Relaxed structures: Ga2SbAs

The Sb and As atoms of Ga2SbAs were arranged in different patterns on the sites that they share. All patterns used one cell of 16 atoms with 8 of these sites, and the atoms and the lattice relaxed.

Ga2SbAs (P3m1), P3m1 order with 25% unlike pairs, relaxed in PBEsol (VASP):
{"group": "P3m1", "cell": {"a": 4.155, "c": 13.691}, "sites": [["As", "1a", 0, 0, 0.1942], ["As", "1b", "1/3", "2/3", 0.4305], ["Ga", "1a", 0, 0, 0.0149], ["Ga", "1a", 0, 0, 0.4854], ["Ga", "1b", "1/3", "2/3", 0.2497], ["Ga", "1b", "1/3", "2/3", 0.7508], ["Sb", "1a", 0, 0, 0.6796], ["Sb", "1b", "1/3", "2/3", 0.9431]]}

Ga2SbAs (P3m1), P3m1 order with 50% unlike pairs, relaxed in PBEsol (VASP):
{"group": "P3m1", "cell": {"a": 4.153, "c": 6.851}, "sites": [["As", "1b", "1/3", "2/3", 0.8745], ["Ga", "1a", 0, 0, 0.9855], ["Ga", "1b", "1/3", "2/3", 0.5154], ["Sb", "1a", 0, 0, 0.3726]]}

Ga2SbAs (P3m1), P3m1 order with 38% unlike pairs, relaxed in PBEsol (VASP):
{"group": "P3m1", "cell": {"a": 4.154, "c": 27.394}, "sites": [["As", "1b", "1/3", "2/3", 0.8385], ["As", "1c", "2/3", "1/3", 0.2203], ["As", "1c", "2/3", "1/3", 0.4704], ["As", "1c", "2/3", "1/3", 0.7204], ["Ga", "1b", "1/3", "2/3", 0.2482], ["Ga", "1b", "1/3", "2/3", 0.4983], ["Ga", "1b", "1/3", "2/3", 0.7481], ["Ga", "1b", "1/3", "2/3", 0.9985], ["Ga", "1c", "2/3", "1/3", 0.1305], ["Ga", "1c", "2/3", "1/3", 0.3806], ["Ga", "1c", "2/3", "1/3", 0.6306], ["Ga", "1c", "2/3", "1/3", 0.8659], ["Sb", "1b", "1/3", "2/3", 0.0947], ["Sb", "1b", "1/3", "2/3", 0.3449], ["Sb", "1b", "1/3", "2/3", 0.595], ["Sb", "1c", "2/3", "1/3", 0.963]]}

Ga2SbAs (P3m1), P3m1 order with 12% unlike pairs, relaxed in PBEsol (VASP):
{"group": "P3m1", "cell": {"a": 4.154, "c": 27.385}, "sites": [["As", "1b", "1/3", "2/3", 0.6038], ["As", "1b", "1/3", "2/3", 0.8401], ["As", "1c", "2/3", "1/3", 0.722], ["As", "1c", "2/3", "1/3", 0.9583], ["Ga", "1b", "1/3", "2/3", 0.2504], ["Ga", "1b", "1/3", "2/3", 0.5142], ["Ga", "1b", "1/3", "2/3", 0.7499], ["Ga", "1b", "1/3", "2/3", 0.9859], ["Ga", "1c", "2/3", "1/3", 0.1185], ["Ga", "1c", "2/3", "1/3", 0.3823], ["Ga", "1c", "2/3", "1/3", 0.6318], ["Ga", "1c", "2/3", "1/3", 0.8679], ["Sb", "1b", "1/3", "2/3", 0.0831], ["Sb", "1b", "1/3", "2/3", 0.3466], ["Sb", "1c", "2/3", "1/3", 0.2149], ["Sb", "1c", "2/3", "1/3", 0.4784]]}
